Computed properties of MgFe2TaO6 (R3)

MgFe2TaO6 was derived from MgV2TaO6 (R3) by replacing V by Fe.

We optimised the atoms and lattice with plane-wave r2SCAN in VASP, keeping the symmetry. We then ran the hybrid HSE06 (VASP) on the result. For comparison we relaxed it with PBEsol (GPAW).

Computing times, on virtual CPUs of a shared Intel Xeon server
Method | k-points | One run
r2SCAN (VASP) | 8×8×8 | not given
PBEsol (GPAW) | 8×8×8 | 5.1 min on 8 CPUs
HSE06 (VASP) | 4×4×4 | not given
One run is the wall time to compute the 10-atom cell from scratch, at fixed geometry with those k-points, plus any analysis of its bands, orbitals and charges, which differs between methods.

Bulk MgFe2TaO6 was computed with parallel spins. At its relaxed geometry under PBEsol, one antiparallel start ends about 115 meV per magnetic atom lower, so the moment, gap and stability given are not the ground state's.

The crystal is trigonal (R3). Its primitive cell in fractional coordinates:
a, b, c = 5.515, 5.515, 5.515 Å; α, β, γ = 55.79°, 55.79°, 55.79°
O 0.7841 0.1233 0.4067
O 0.1233 0.4067 0.7841
O 0.4067 0.7841 0.1233
O 0.6016 0.2996 0.9044
O 0.2996 0.9044 0.6016
O 0.9044 0.6016 0.2996
Mg 0.0026 0.0026 0.0026
Fe 0.709 0.709 0.709
Fe 0.2156 0.2156 0.2156
Ta 0.5046 0.5046 0.5046

At 0 K, the machine-learned potential CHGNet 0.3.0 finds no imaginary vibration in a supercell of 80 atoms.

Property | r2SCAN | HSE06 | PBEsol
Band gap (eV) | 0.08 | 1.27 | 0.00
Formation energy (eV/atom) | −2.393 | n/a | −2.032
Spin moment per atom (μB) | 0.90 | 0.90 | 0.90
Volume per atom (Å³) | 10.70 | n/a | 10.70

The r2SCAN gap is so narrow that the bands may be crossed or inverted. PBEsol+DMFT in the program w2dynamics has no result, as it moved more charge than its fixed density allows.